Computed properties of Li2Mg2NP (R3m)

The starting structure is that of LiZnN (F-43m), with half of the N replaced by P and Zn replaced by Mg in one ordered arrangement.

How was it computed?
The geometry is from PBEsol (VASP, 520 eV cutoff) under symmetry constraints. Single-point runs followed with r2SCAN+rVV10 (VASP). Values from the machine-learned potential SevenNet-0 follow a separate relaxation.

Computing times, on virtual CPUs of a shared server
Method | k-points | One run
PBEsol (VASP) | 11×11×11 | 2.1 min on 1 CPU
r2SCAN+rVV10 (VASP) | 11×11×11 | 6.4 min on 2 CPUs
SevenNet-0 | n/a | under 1 s on 1 CPU
One run is the wall time to compute the 6-atom cell from scratch, at fixed geometry with those k-points, plus any analysis of its bands, orbitals and charges, which differs between methods.

The formation energy's elemental references include orthorhombic P.

Where are the atoms?
data_Li2Mg2NP
_symmetry_space_group_name_H-M 'R3m'
_symmetry_Int_Tables_number 160
_cell_length_a 3.912
_cell_length_b 3.912
_cell_length_c 18.803
_cell_angle_alpha 90
_cell_angle_beta 90
_cell_angle_gamma 120
loop_
_atom_site_label
_atom_site_fract_x
_atom_site_fract_y
_atom_site_fract_z
Li1 0 0 0.3676
Li2 0 0 0.8851
N1 0 0 0.9996
Mg1 0 0 0.1125
Mg2 0 0 0.635
P1 0 0 0.5003

What does the calculation predict?
Band gap (eV): PBEsol gives 0.62, r2SCAN+rVV10 gives 1.16
Formation energy (eV/atom): PBEsol gives −0.616, SevenNet-0 gives −0.612
Volume per atom (Å³): PBEsol gives 13.84, SevenNet-0 gives 13.92
Bulk modulus (GPa): SevenNet-0 gives 81
Harmonic-mean electron mass (m_e): PBEsol gives 0.187
Harmonic-mean hole mass (m_e): PBEsol gives 0.36

In PBEsol the gap is direct; the valence edge is mainly P p.

What is known of its stability?
At 0 K, SevenNet-0 finds no imaginary vibration in a supercell of 48 atoms.